Relaxed structures: SnSi6C7

Shear strain was applied to SnSi6C7 between [0001] and [1-100]. The strain is the decrease of the right angle between them, in hundredths of a radian. Indices refer to the conventional cell of the ordered crystal (R3m). Only the atoms relaxed in the strained cells.

SnSi6C7 (R3m), +2.25% shear strain between [0001] and [1-100], relaxed in PBE (VASP):
{"group": "Cm", "cell": {"a": 5.483, "b": 3.165, "c": 18.259, "beta": 94.45}, "sites": [["C", "2a", 0.0327, 0.5, 0.6026], ["C", "2a", 0.1544, 0, 0.4645], ["C", "2a", 0.1863, 0.5, 0.0519], ["C", "2a", 0.2447, 0, 0.7416], ["C", "2a", 0.2762, 0.5, 0.3262], ["C", "2a", 0.3973, 0, 0.1873], ["C", "2a", 0.455, 0.5, 0.8785], ["Si", "2a", 0.0675, 0.5, 0.7072], ["Si", "2a", 0.1891, 0, 0.5687], ["Si", "2a", 0.2205, 0.5, 0.1535], ["Si", "2a", 0.2785, 0, 0.8459], ["Si", "2a", 0.3106, 0.5, 0.4304], ["Si", "2a", 0.4322, 0, 0.2918], ["Sn", "2a", 0.005, 0, 0.0001]]}

SnSi6C7 (R3m), +4.5% shear strain between [0001] and [1-100], relaxed in PBE (VASP):
{"group": "Cm", "cell": {"a": 5.484, "b": 3.165, "c": 18.221, "beta": 93.17}, "sites": [["C", "2a", 0.0319, 0.5, 0.6027], ["C", "2a", 0.154, 0, 0.4645], ["C", "2a", 0.1883, 0.5, 0.0519], ["C", "2a", 0.2429, 0, 0.7416], ["C", "2a", 0.2765, 0.5, 0.3262], ["C", "2a", 0.3979, 0, 0.1873], ["C", "2a", 0.4509, 0.5, 0.8786], ["Si", "2a", 0.0667, 0.5, 0.7072], ["Si", "2a", 0.1892, 0, 0.5687], ["Si", "2a", 0.2224, 0.5, 0.1534], ["Si", "2a", 0.2755, 0, 0.8459], ["Si", "2a", 0.3109, 0.5, 0.4304], ["Si", "2a", 0.4332, 0, 0.2918], ["Sn", "2a", 0.0097, 0, 0]]}

SnSi6C7 (R3m), +6.75% shear strain between [0001] and [1-100], relaxed in PBE (VASP):
{"group": "Cm", "cell": {"a": 5.486, "b": 3.165, "c": 18.186, "beta": 91.89}, "sites": [["C", "2a", 0.032, 0.5, 0.6027], ["C", "2a", 0.1538, 0, 0.4645], ["C", "2a", 0.1897, 0.5, 0.0519], ["C", "2a", 0.2417, 0, 0.7416], ["C", "2a", 0.2765, 0.5, 0.3262], ["C", "2a", 0.3977, 0, 0.1873], ["C", "2a", 0.447, 0.5, 0.8787], ["Si", "2a", 0.0666, 0.5, 0.7072], ["Si", "2a", 0.19, 0, 0.5687], ["Si", "2a", 0.2235, 0.5, 0.1534], ["Si", "2a", 0.2727, 0, 0.846], ["Si", "2a", 0.3114, 0.5, 0.4304], ["Si", "2a", 0.4336, 0, 0.2917], ["Sn", "2a", 0.0139, 0, 0.9999]]}
